Relaxed structures: TaCo2Ag

Films of TaCo2Ag with (110) faces were cut to different thicknesses. Each has the bulk's composition, and bare surfaces. The in-plane lattice was held at the bulk's, and all atoms relaxed.

The (110) surface of TaCo2Ag (Fm-3m), 4.3 Å film, relaxed in PBE (VASP):
8
Lattice="4.2657 0 0 0 6.0326 0 0 0 15.1352" pbc="T T F"
Ag 2.133 3.016 6.08
Ta 2.133 0 6.671
Co 0 1.423 6.707
Co 0 4.61 6.707
Co 2.133 1.593 8.429
Co 2.133 4.439 8.429
Ta 0 3.016 8.464
Ag 0 0 9.055

The (110) surface of TaCo2Ag (Fm-3m), 6.4 Å film, relaxed in PBE (VASP):
12
Lattice="4.2657 0 0 0 6.0326 0 0 0 17.2705" pbc="T T F"
Ag 2.133 3.016 6.142
Co 0 1.524 6.605
Co 0 4.508 6.605
Ta 2.133 0 6.734
Ag 0 0 8.635
Co 2.133 1.623 8.635
Ta 0 3.016 8.635
Co 2.133 4.41 8.635
Ta 2.133 0 10.536
Co 0 1.524 10.665
Co 0 4.508 10.665
Ag 2.133 3.016 11.128

The (110) surface of TaCo2Ag (Fm-3m), 8.5 Å film, relaxed in PBE (VASP):
16
Lattice="4.2657 0 0 0 6.0326 0 0 0 19.4057" pbc="T T F"
Ag 2.133 3.016 5.962
Ta 2.133 0 6.611
Co 0 1.643 6.706
Co 0 4.389 6.706
Co 2.133 1.615 8.415
Co 2.133 4.418 8.415
Ag 0 0 8.711
Ta 0 3.016 8.783
Ta 2.133 0 10.623
Ag 2.133 3.016 10.695
Co 0 1.402 10.991
Co 0 4.631 10.991
Co 2.133 1.373 12.699
Co 2.133 4.66 12.699
Ta 0 3.016 12.795
Ag 0 0 13.444
